Relaxed structures: Sn3Ge8Si

In Sn3Ge8Si, one Si atom in 4 was replaced by Al, Ga or As. All runs used one cell of 48 atoms, in which the atoms and the lattice relaxed.

Sn3Ge8Si (P3m1), relaxed in PBEsol (our DFT code):
{"group": "P3m1", "cell": {"a": 4.147, "c": 20.454}, "sites": [["Ge", "1a", 0, 0, 0.1914], ["Ge", "1a", 0, 0, 0.312], ["Ge", "1a", 0, 0, 0.5265], ["Ge", "1a", 0, 0, 0.6472], ["Ge", "1a", 0, 0, 0.8615], ["Ge", "1c", "2/3", "1/3", 0.0135], ["Ge", "1c", "2/3", "1/3", 0.3488], ["Ge", "1c", "2/3", "1/3", 0.6839], ["Si", "1a", 0, 0, 0.9793], ["Sn", "1c", "2/3", "1/3", 0.1435], ["Sn", "1c", "2/3", "1/3", 0.4786], ["Sn", "1c", "2/3", "1/3", 0.8136]]}

Sn3Ge8Si (P3m1), relaxed in r2SCAN+D3(BJ)-ATM (our DFT code):
{"group": "P3m1", "cell": {"a": 4.134, "c": 20.479}, "sites": [["Ge", "1a", 0, 0, 0.1387], ["Ge", "1a", 0, 0, 0.3534], ["Ge", "1a", 0, 0, 0.4734], ["Ge", "1a", 0, 0, 0.6881], ["Ge", "1a", 0, 0, 0.8081], ["Ge", "1c", "2/3", "1/3", 0.3161], ["Ge", "1c", "2/3", "1/3", 0.6509], ["Ge", "1c", "2/3", "1/3", 0.9855], ["Si", "1a", 0, 0, 0.0214], ["Sn", "1c", "2/3", "1/3", 0.1869], ["Sn", "1c", "2/3", "1/3", 0.5215], ["Sn", "1c", "2/3", "1/3", 0.856]]}

Sn3Ge8Si (P3m1), relaxed in LDA (CP2K):
{"group": "P3m1", "cell": {"a": 4.083, "c": 20.187}, "sites": [["Ge", "1a", 0, 0, 0.1916], ["Ge", "1a", 0, 0, 0.3121], ["Ge", "1a", 0, 0, 0.5261], ["Ge", "1a", 0, 0, 0.6466], ["Ge", "1a", 0, 0, 0.8608], ["Ge", "1c", "2/3", "1/3", 0.0148], ["Ge", "1c", "2/3", "1/3", 0.3493], ["Ge", "1c", "2/3", "1/3", 0.6839], ["Si", "1a", 0, 0, 0.9787], ["Sn", "1c", "2/3", "1/3", 0.1443], ["Sn", "1c", "2/3", "1/3", 0.4787], ["Sn", "1c", "2/3", "1/3", 0.8131]]}

Al substituting for Si in Sn3Ge8Si (P3m1), 1 in 4, relaxed in r2SCAN (our DFT code):
{"group": "P3m1", "cell": {"a": 8.283, "c": 20.657}, "sites": [["Al", "1a", 0, 0, 0.0203], ["Ge", "1a", 0, 0, 0.1396], ["Ge", "1a", 0, 0, 0.3534], ["Ge", "1a", 0, 0, 0.4728], ["Ge", "1a", 0, 0, 0.6898], ["Ge", "1a", 0, 0, 0.8093], ["Ge", "1b", "1/3", "2/3", 0.3151], ["Ge", "1b", "1/3", "2/3", 0.6501], ["Ge", "1b", "1/3", "2/3", 0.9863], ["Ge", "3d", 0.0002, 0.5001, 0.6881], ["Ge", "3d", 0.0002, 0.5001, 0.4737], ["Ge", "3d", 0.0002, 0.5001, 0.807], ["Ge", "3d", 0.0005, 0.5002, 0.3544], ["Ge", "3d", 0.3325, 0.1662, 0.6504], ["Ge", "3d", 0.3352, 0.1676, 0.3163], ["Ge", "3d", 0.3357, 0.1678, 0.986], ["Ge", "3d", 0.501, 0.002, 0.137], ["Si", "3d", 0.5028, 0.0056, 0.0196], ["Sn", "1b", "1/3", "2/3", 0.1856], ["Sn", "1b", "1/3", "2/3", 0.5218], ["Sn", "1b", "1/3", "2/3", 0.8569], ["Sn", "3d", 0.3326, 0.1663, 0.188], ["Sn", "3d", 0.3326, 0.1663, 0.5216], ["Sn", "3d", 0.3365, 0.1682, 0.8575]]}

Al substituting for Si in Sn3Ge8Si (P3m1), 1 in 4, relaxed in PBEsol (our DFT code):
{"group": "P3m1", "cell": {"a": 8.278, "c": 20.578}, "sites": [["Al", "1a", 0, 0, 0.0197], ["Ge", "1a", 0, 0, 0.1393], ["Ge", "1a", 0, 0, 0.3524], ["Ge", "1a", 0, 0, 0.4723], ["Ge", "1a", 0, 0, 0.6896], ["Ge", "1a", 0, 0, 0.8095], ["Ge", "1b", "1/3", "2/3", 0.3152], ["Ge", "1b", "1/3", "2/3", 0.6508], ["Ge", "1b", "1/3", "2/3", 0.987], ["Ge", "3d", 0.0001, 0.5, 0.6875], ["Ge", "3d", 0.0002, 0.5001, 0.4735], ["Ge", "3d", 0.0004, 0.5002, 0.8069], ["Ge", "3d", 0.0007, 0.5004, 0.3538], ["Ge", "3d", 0.3323, 0.1661, 0.651], ["Ge", "3d", 0.3354, 0.1677, 0.3167], ["Ge", "3d", 0.336, 0.168, 0.9864], ["Ge", "3d", 0.5011, 0.0021, 0.1369], ["Si", "3d", 0.5027, 0.0055, 0.0193], ["Sn", "1b", "1/3", "2/3", 0.1856], ["Sn", "1b", "1/3", "2/3", 0.5221], ["Sn", "1b", "1/3", "2/3", 0.8573], ["Sn", "3d", 0.3324, 0.1662, 0.522], ["Sn", "3d", 0.3328, 0.1664, 0.1882], ["Sn", "3d", 0.3368, 0.1684, 0.8577]]}

Al substituting for Si in Sn3Ge8Si (P3m1), 1 in 4, relaxed in r2SCAN+D3(BJ)-ATM (our DFT code):
{"group": "P3m1", "cell": {"a": 8.252, "c": 20.585}, "sites": [["Al", "1a", 0, 0, 0.0202], ["Ge", "1a", 0, 0, 0.1395], ["Ge", "1a", 0, 0, 0.3533], ["Ge", "1a", 0, 0, 0.4727], ["Ge", "1a", 0, 0, 0.6898], ["Ge", "1a", 0, 0, 0.8092], ["Ge", "1b", "1/3", "2/3", 0.3151], ["Ge", "1b", "1/3", "2/3", 0.6501], ["Ge", "1b", "1/3", "2/3", 0.9863], ["Ge", "3d", 0.0002, 0.5001, 0.688], ["Ge", "3d", 0.0002, 0.5001, 0.4737], ["Ge", "3d", 0.0002, 0.5001, 0.807], ["Ge", "3d", 0.0005, 0.5002, 0.3544], ["Ge", "3d", 0.3325, 0.1662, 0.6504], ["Ge", "3d", 0.3352, 0.1676, 0.3164], ["Ge", "3d", 0.3356, 0.1678, 0.986], ["Ge", "3d", 0.501, 0.002, 0.137], ["Si", "3d", 0.5028, 0.0055, 0.0196], ["Sn", "1b", "1/3", "2/3", 0.1858], ["Sn", "1b", "1/3", "2/3", 0.5218], ["Sn", "1b", "1/3", "2/3", 0.8569], ["Sn", "3d", 0.3326, 0.1663, 0.1881], ["Sn", "3d", 0.3326, 0.1663, 0.5217], ["Sn", "3d", 0.3364, 0.1682, 0.8575]]}

Al substituting for Si in Sn3Ge8Si (P3m1), 1 in 4, relaxed in LDA (CP2K):
{"group": "P3m1", "cell": {"a": 8.151, "c": 20.293}, "sites": [["Al", "1a", 0, 0, 0.0199], ["Ge", "1a", 0, 0, 0.1397], ["Ge", "1a", 0, 0, 0.3534], ["Ge", "1a", 0, 0, 0.4732], ["Ge", "1a", 0, 0, 0.6896], ["Ge", "1a", 0, 0, 0.8094], ["Ge", "1b", "1/3", "2/3", 0.3152], ["Ge", "1b", "1/3", "2/3", 0.6498], ["Ge", "1b", "1/3", "2/3", 0.9862], ["Ge", "3d", 0.0002, 0.5001, 0.4742], ["Ge", "3d", 0.0002, 0.5001, 0.6879], ["Ge", "3d", 0.0003, 0.5001, 0.8071], ["Ge", "3d", 0.0005, 0.5002, 0.3546], ["Ge", "3d", 0.3325, 0.1662, 0.6501], ["Ge", "3d", 0.3352, 0.1676, 0.9857], ["Ge", "3d", 0.3353, 0.1676, 0.3165], ["Ge", "3d", 0.501, 0.002, 0.1376], ["Si", "3d", 0.5027, 0.0053, 0.0194], ["Sn", "1b", "1/3", "2/3", 0.1859], ["Sn", "1b", "1/3", "2/3", 0.5216], ["Sn", "1b", "1/3", "2/3", 0.8566], ["Sn", "3d", 0.3324, 0.1662, 0.1883], ["Sn", "3d", 0.3325, 0.1663, 0.5215], ["Sn", "3d", 0.3365, 0.1682, 0.8571]]}

Ga substituting for Si in Sn3Ge8Si (P3m1), 1 in 4, relaxed in r2SCAN (our DFT code):
{"group": "P3m1", "cell": {"a": 8.278, "c": 20.655}, "sites": [["Ga", "1a", 0, 0, 0.0202], ["Ge", "1a", 0, 0, 0.1386], ["Ge", "1a", 0, 0, 0.3534], ["Ge", "1a", 0, 0, 0.4728], ["Ge", "1a", 0, 0, 0.6897], ["Ge", "1a", 0, 0, 0.8092], ["Ge", "1b", "1/3", "2/3", 0.3152], ["Ge", "1b", "1/3", "2/3", 0.6501], ["Ge", "1b", "1/3", "2/3", 0.9863], ["Ge", "3d", 0, 0.5, 0.8072], ["Ge", "3d", 0.0001, 0.5001, 0.4736], ["Ge", "3d", 0.0002, 0.5001, 0.6882], ["Ge", "3d", 0.0004, 0.5002, 0.3543], ["Ge", "3d", 0.3326, 0.1663, 0.6504], ["Ge", "3d", 0.334, 0.167, 0.9861], ["Ge", "3d", 0.3349, 0.1675, 0.3162], ["Ge", "3d", 0.5009, 0.0018, 0.1371], ["Si", "3d", 0.5024, 0.0048, 0.0198], ["Sn", "1b", "1/3", "2/3", 0.1859], ["Sn", "1b", "1/3", "2/3", 0.5217], ["Sn", "1b", "1/3", "2/3", 0.8568], ["Sn", "3d", 0.3322, 0.1661, 0.1878], ["Sn", "3d", 0.3327, 0.1663, 0.5217], ["Sn", "3d", 0.336, 0.168, 0.8575]]}

Ga substituting for Si in Sn3Ge8Si (P3m1), 1 in 4, relaxed in PBEsol (our DFT code):
{"group": "P3m1", "cell": {"a": 8.273, "c": 20.576}, "sites": [["Ga", "1a", 0, 0, 0.0198], ["Ge", "1a", 0, 0, 0.1384], ["Ge", "1a", 0, 0, 0.3525], ["Ge", "1a", 0, 0, 0.4723], ["Ge", "1a", 0, 0, 0.6894], ["Ge", "1a", 0, 0, 0.8093], ["Ge", "1b", "1/3", "2/3", 0.3153], ["Ge", "1b", "1/3", "2/3", 0.6507], ["Ge", "1b", "1/3", "2/3", 0.987], ["Ge", "3d", 0.0001, 0.5, 0.4734], ["Ge", "3d", 0.0001, 0.5, 0.6876], ["Ge", "3d", 0.0002, 0.5001, 0.807], ["Ge", "3d", 0.0006, 0.5003, 0.3537], ["Ge", "3d", 0.3324, 0.1662, 0.651], ["Ge", "3d", 0.334, 0.167, 0.9866], ["Ge", "3d", 0.3351, 0.1675, 0.3166], ["Ge", "3d", 0.5009, 0.0018, 0.137], ["Si", "3d", 0.5024, 0.0048, 0.0195], ["Sn", "1b", "1/3", "2/3", 0.1858], ["Sn", "1b", "1/3", "2/3", 0.5221], ["Sn", "1b", "1/3", "2/3", 0.8573], ["Sn", "3d", 0.3324, 0.1662, 0.188], ["Sn", "3d", 0.3324, 0.1662, 0.522], ["Sn", "3d", 0.3363, 0.1681, 0.8577]]}

Ga substituting for Si in Sn3Ge8Si (P3m1), 1 in 4, relaxed in r2SCAN+D3(BJ)-ATM (our DFT code):
{"group": "P3m1", "cell": {"a": 8.247, "c": 20.583}, "sites": [["Ga", "1a", 0, 0, 0.0201], ["Ge", "1a", 0, 0, 0.1385], ["Ge", "1a", 0, 0, 0.3534], ["Ge", "1a", 0, 0, 0.4728], ["Ge", "1a", 0, 0, 0.6897], ["Ge", "1a", 0, 0, 0.8091], ["Ge", "1b", "1/3", "2/3", 0.3152], ["Ge", "1b", "1/3", "2/3", 0.6501], ["Ge", "1b", "1/3", "2/3", 0.9863], ["Ge", "3d", 0, 0.5, 0.8071], ["Ge", "3d", 0.0001, 0.5001, 0.4736], ["Ge", "3d", 0.0002, 0.5001, 0.6882], ["Ge", "3d", 0.0004, 0.5002, 0.3543], ["Ge", "3d", 0.3326, 0.1663, 0.6504], ["Ge", "3d", 0.3339, 0.1669, 0.9861], ["Ge", "3d", 0.3349, 0.1675, 0.3163], ["Ge", "3d", 0.5009, 0.0017, 0.1371], ["Si", "3d", 0.5024, 0.0048, 0.0198], ["Sn", "1b", "1/3", "2/3", 0.186], ["Sn", "1b", "1/3", "2/3", 0.5218], ["Sn", "1b", "1/3", "2/3", 0.8569], ["Sn", "3d", 0.3322, 0.1661, 0.1879], ["Sn", "3d", 0.3326, 0.1663, 0.5217], ["Sn", "3d", 0.336, 0.168, 0.8576]]}

Ga substituting for Si in Sn3Ge8Si (P3m1), 1 in 4, relaxed in HSE06 (our DFT code):
{"group": "P3m1", "cell": {"a": 8.278, "c": 20.636}, "sites": [["Ga", "1a", 0, 0, 0.0204], ["Ge", "1a", 0, 0, 0.1389], ["Ge", "1a", 0, 0, 0.3535], ["Ge", "1a", 0, 0, 0.4731], ["Ge", "1a", 0, 0, 0.6905], ["Ge", "1a", 0, 0, 0.8103], ["Ge", "1b", "1/3", "2/3", 0.3143], ["Ge", "1b", "1/3", "2/3", 0.6501], ["Ge", "1b", "1/3", "2/3", 0.9861], ["Ge", "3d", 0.0001, 0.5001, 0.8082], ["Ge", "3d", 0.0003, 0.5001, 0.474], ["Ge", "3d", 0.0003, 0.5001, 0.6889], ["Ge", "3d", 0.0005, 0.5002, 0.3545], ["Ge", "3d", 0.3326, 0.1663, 0.6504], ["Ge", "3d", 0.3348, 0.1674, 0.9856], ["Ge", "3d", 0.3351, 0.1676, 0.3154], ["Ge", "3d", 0.5009, 0.0018, 0.137], ["Si", "3d", 0.5023, 0.0046, 0.0198], ["Sn", "1b", "1/3", "2/3", 0.185], ["Sn", "1b", "1/3", "2/3", 0.5216], ["Sn", "1b", "1/3", "2/3", 0.857], ["Sn", "3d", 0.3325, 0.1662, 0.187], ["Sn", "3d", 0.3327, 0.1663, 0.5215], ["Sn", "3d", 0.3362, 0.1681, 0.8575]]}

Ga substituting for Si in Sn3Ge8Si (P3m1), 1 in 4, relaxed in LDA (CP2K):
{"group": "P3m1", "cell": {"a": 8.147, "c": 20.282}, "sites": [["Ga", "1a", 0, 0, 0.0199], ["Ge", "1a", 0, 0, 0.1388], ["Ge", "1a", 0, 0, 0.3534], ["Ge", "1a", 0, 0, 0.4733], ["Ge", "1a", 0, 0, 0.6895], ["Ge", "1a", 0, 0, 0.8094], ["Ge", "1b", "1/3", "2/3", 0.3154], ["Ge", "1b", "1/3", "2/3", 0.6499], ["Ge", "1b", "1/3", "2/3", 0.9861], ["Ge", "3d", 0, 0.5, 0.8074], ["Ge", "3d", 0.0001, 0.5, 0.4742], ["Ge", "3d", 0.0002, 0.5001, 0.688], ["Ge", "3d", 0.0004, 0.5002, 0.3544], ["Ge", "3d", 0.3326, 0.1663, 0.6502], ["Ge", "3d", 0.3333, 0.1666, 0.9858], ["Ge", "3d", 0.335, 0.1675, 0.3163], ["Ge", "3d", 0.5008, 0.0017, 0.1377], ["Si", "3d", 0.5023, 0.0046, 0.0196], ["Sn", "1b", "1/3", "2/3", 0.1861], ["Sn", "1b", "1/3", "2/3", 0.5215], ["Sn", "1b", "1/3", "2/3", 0.8565], ["Sn", "3d", 0.3321, 0.1661, 0.188], ["Sn", "3d", 0.3326, 0.1663, 0.5215], ["Sn", "3d", 0.3359, 0.1679, 0.8571]]}

As substituting for Si in Sn3Ge8Si (P3m1), 1 in 4, spin-polarized, relaxed in r2SCAN (our DFT code):
{"group": "P3m1", "cell": {"a": 8.328, "c": 20.531}, "sites": [["As", "1a", 0, 0, 0.02], ["Ge", "1a", 0, 0, 0.1408], ["Ge", "1a", 0, 0, 0.3532], ["Ge", "1a", 0, 0, 0.4734], ["Ge", "1a", 0, 0, 0.6889], ["Ge", "1a", 0, 0, 0.8096], ["Ge", "1b", "1/3", "2/3", 0.3166], ["Ge", "1b", "1/3", "2/3", 0.6505], ["Ge", "1b", "1/3", "2/3", 0.9856], ["Ge", "3d", 0.0003, 0.5001, 0.6877], ["Ge", "3d", 0.0007, 0.5004, 0.1388], ["Ge", "3d", 0.0009, 0.5004, 0.8078], ["Ge", "3d", 0.333, 0.1665, 0.6511], ["Ge", "3d", 0.3331, 0.1666, 0.3162], ["Ge", "3d", 0.3484, 0.1742, 0.985], ["Ge", "3d", 0.5001, 0.0002, 0.3533], ["Ge", "3d", 0.5002, 0.0004, 0.4736], ["Si", "3d", 0.0003, 0.5001, 0.0219], ["Sn", "1b", "1/3", "2/3", 0.1872], ["Sn", "1b", "1/3", "2/3", 0.521], ["Sn", "1b", "1/3", "2/3", 0.856], ["Sn", "3d", 0.3329, 0.1665, 0.5214], ["Sn", "3d", 0.3353, 0.1676, 0.8556], ["Sn", "3d", 0.3353, 0.1677, 0.1866]]}

As substituting for Si in Sn3Ge8Si (P3m1), 1 in 4, spin-polarized, relaxed in PBEsol (our DFT code):
{"group": "P3m1", "cell": {"a": 8.312, "c": 20.479}, "sites": [["As", "1a", 0, 0, 0.0197], ["Ge", "1a", 0, 0, 0.1408], ["Ge", "1a", 0, 0, 0.3529], ["Ge", "1a", 0, 0, 0.4733], ["Ge", "1a", 0, 0, 0.6888], ["Ge", "1a", 0, 0, 0.8097], ["Ge", "1b", "1/3", "2/3", 0.3168], ["Ge", "1b", "1/3", "2/3", 0.6507], ["Ge", "1b", "1/3", "2/3", 0.9859], ["Ge", "3d", 0.0002, 0.5001, 0.6875], ["Ge", "3d", 0.001, 0.5005, 0.8079], ["Ge", "3d", 0.0012, 0.5006, 0.1388], ["Ge", "3d", 0.3328, 0.1664, 0.6512], ["Ge", "3d", 0.3331, 0.1666, 0.3162], ["Ge", "3d", 0.3482, 0.1741, 0.9851], ["Ge", "3d", 0.5001, 0.0003, 0.3531], ["Ge", "3d", 0.5003, 0.0006, 0.4736], ["Si", "3d", 0.001, 0.5005, 0.0217], ["Sn", "1b", "1/3", "2/3", 0.1875], ["Sn", "1b", "1/3", "2/3", 0.5211], ["Sn", "1b", "1/3", "2/3", 0.8562], ["Sn", "3d", 0.3328, 0.1664, 0.5216], ["Sn", "3d", 0.3353, 0.1676, 0.8557], ["Sn", "3d", 0.3355, 0.1677, 0.1865]]}

As substituting for Si in Sn3Ge8Si (P3m1), 1 in 4, spin-polarized, relaxed in r2SCAN+D3(BJ)-ATM (our DFT code):
{"group": "P3m1", "cell": {"a": 8.297, "c": 20.457}, "sites": [["As", "1a", 0, 0, 0.0198], ["Ge", "1a", 0, 0, 0.1406], ["Ge", "1a", 0, 0, 0.3532], ["Ge", "1a", 0, 0, 0.4733], ["Ge", "1a", 0, 0, 0.6889], ["Ge", "1a", 0, 0, 0.8096], ["Ge", "1b", "1/3", "2/3", 0.3167], ["Ge", "1b", "1/3", "2/3", 0.6505], ["Ge", "1b", "1/3", "2/3", 0.9856], ["Ge", "3d", 0.0003, 0.5001, 0.6876], ["Ge", "3d", 0.0008, 0.5004, 0.1388], ["Ge", "3d", 0.0009, 0.5004, 0.8078], ["Ge", "3d", 0.333, 0.1665, 0.6511], ["Ge", "3d", 0.3331, 0.1666, 0.3162], ["Ge", "3d", 0.3483, 0.1741, 0.985], ["Ge", "3d", 0.5001, 0.0002, 0.3533], ["Ge", "3d", 0.5002, 0.0005, 0.4735], ["Si", "3d", 0.0003, 0.5002, 0.0218], ["Sn", "1b", "1/3", "2/3", 0.1873], ["Sn", "1b", "1/3", "2/3", 0.521], ["Sn", "1b", "1/3", "2/3", 0.856], ["Sn", "3d", 0.3329, 0.1665, 0.5215], ["Sn", "3d", 0.3352, 0.1676, 0.1867], ["Sn", "3d", 0.3353, 0.1676, 0.8557]]}

As substituting for Si in Sn3Ge8Si (P3m1), 1 in 4, spin-polarized, relaxed in LDA (CP2K):
{"group": "P3m1", "cell": {"a": 8.19, "c": 20.186}, "sites": [["As", "1a", 0, 0, 0.02], ["Ge", "1a", 0, 0, 0.1416], ["Ge", "1a", 0, 0, 0.3532], ["Ge", "1a", 0, 0, 0.4736], ["Ge", "1a", 0, 0, 0.6887], ["Ge", "1a", 0, 0, 0.8097], ["Ge", "1b", "1/3", "2/3", 0.3169], ["Ge", "1b", "1/3", "2/3", 0.6504], ["Ge", "1b", "1/3", "2/3", 0.9846], ["Ge", "3d", 0.0001, 0.5001, 0.6874], ["Ge", "3d", 0.0005, 0.5003, 0.8078], ["Ge", "3d", 0.0012, 0.5006, 0.1395], ["Ge", "3d", 0.3329, 0.1664, 0.6508], ["Ge", "3d", 0.3332, 0.1666, 0.3163], ["Ge", "3d", 0.3478, 0.1739, 0.9845], ["Ge", "3d", 0.5001, 0.0003, 0.3535], ["Ge", "3d", 0.5002, 0.0005, 0.4739], ["Si", "3d", 0.0011, 0.5006, 0.022], ["Sn", "1b", "1/3", "2/3", 0.1878], ["Sn", "1b", "1/3", "2/3", 0.521], ["Sn", "1b", "1/3", "2/3", 0.8552], ["Sn", "3d", 0.3328, 0.1664, 0.5214], ["Sn", "3d", 0.3351, 0.1676, 0.8553], ["Sn", "3d", 0.3353, 0.1677, 0.1868]]}
